Relaxed structures: HfSnS4

A uniaxial stress strained a sheet of HfSnS4 along a shortest lattice vector. Positive strain is tensile. The atoms and the rest of the lattice relaxed, so that the only stress is the imposed one.

A sheet of HfSnS4, +1.5% uniaxial strain along a shortest lattice vector, relaxed in PBEsol (GPAW):
6
Lattice="0 -6.3184 0 3.6663 0 0 0 0 15.9389" pbc="T T F"
S 1.833 -5.242 6.516
S 0 -2.045 6.514
Hf 0 -6.24 7.969
Sn 1.833 -3.081 7.969
S 0 -4.117 9.423
S 1.833 -0.92 9.421

A sheet of HfSnS4, +3% uniaxial strain along a shortest lattice vector, relaxed in PBEsol (GPAW):
6
Lattice="0 -6.2937 0 3.7205 0 0 0 0 15.9389" pbc="T T F"
S 1.86 -5.225 6.527
S 0 -2.04 6.521
Hf 0 -6.216 7.969
Sn 1.86 -3.069 7.969
S 0 -4.098 9.417
S 1.86 -0.913 9.411

A sheet of HfSnS4, +4.5% uniaxial strain along a shortest lattice vector, relaxed in PBEsol (GPAW):
6
Lattice="0 -6.268 0 3.7747 0 0 0 0 15.9389" pbc="T T F"
S 1.887 -5.206 6.537
S 0 -2.034 6.527
Hf 0 -6.19 7.969
Sn 1.887 -3.056 7.969
S 0 -4.079 9.41
S 1.887 -0.907 9.401

A sheet of HfSnS4, +4.5% uniaxial strain along a shortest lattice vector, other dimensions held, relaxed in PBEsol (GPAW):
6
Lattice="0 -6.3421 0 3.7747 0 0 0 0 15.9389" pbc="T T F"
S 1.887 -5.264 6.548
S 0 -2.055 6.538
Hf 0 -6.264 7.969
Sn 1.887 -3.093 7.969
S 0 -4.131 9.399
S 1.887 -0.922 9.39
